Computed properties of TiRhCuAl (F-43m)

TiRhCuAl was modelled from TiRuCuAl (F-43m; itself made from TiCu2Al by substitution) by replacing Ru by Rh.

The geometry is from PBEsol (VASP, 500 eV cutoff) under symmetry constraints. Values from the machine-learned potential PET-OMAD-S and LAK (VASP) follow a separate relaxation.

Computing times, on virtual CPUs of a shared Intel Xeon server
Method | k-points | One run
PBEsol (VASP) | 10×10×10 | 28 s on 1 CPU
LAK (VASP) | 10×10×10 | 3.6 min on 1 CPU
PET-OMAD-S | n/a | under 1 s on 1 CPU
One run is the wall time to compute the 4-atom cell from scratch, at fixed geometry with those k-points, plus any analysis of its bands, orbitals and charges, which differs between methods.

The thermal expansion is from quasi-harmonic theory to first order, for the perfect crystal. Against 85 measured crystals, PBEsol's mean coefficient was typically 8% off in insulators and 12% in metals, mostly too low, and one time in ten a quarter off or more. The phonons were computed in supercells, with k-meshes of their own and a smearing of 0.3 eV. The learned potential's expansion is only a rough guide: typically 10% off PBEsol's, and at times a third or more. A metal's electrons add a small part, which the learned potential leaves out. The heat capacity is that of harmonic phonons and any free electrons at the static lattice, with the work of expansion. Against 97 measured crystals, PBEsol's heat capacity was typically 1.5% off, and one time in ten 5% or more.

The crystal is cubic, F-43m (No. 216), with a = 6.023 Å. Its sites are Al 4a (0, 0, 0); Ti 4b (0, 0, 1/2); Cu 4c (1/4, 1/4, 1/4); Rh 4d (1/4, 1/4, 3/4).

Method | Formation energy (eV/atom) | Volume per atom (Å³) | Mean linear thermal expansion coefficient at 300 K (10⁻⁶/K) | Heat capacity at constant pressure at 300 K (J/(K·mol of atoms))
PBEsol | −0.625 | 13.66 | 10.7 | 24.0
PET-OMAD-S | −0.634 | 13.62 | 12.7 | 23.6
LAK | −0.646 | 14.30 | n/a | n/a

It has no band gap in PBEsol, and the states at the Fermi level are mainly Ti d and Rh d.

At 0 K, PBEsol finds no imaginary vibration at the zone centre.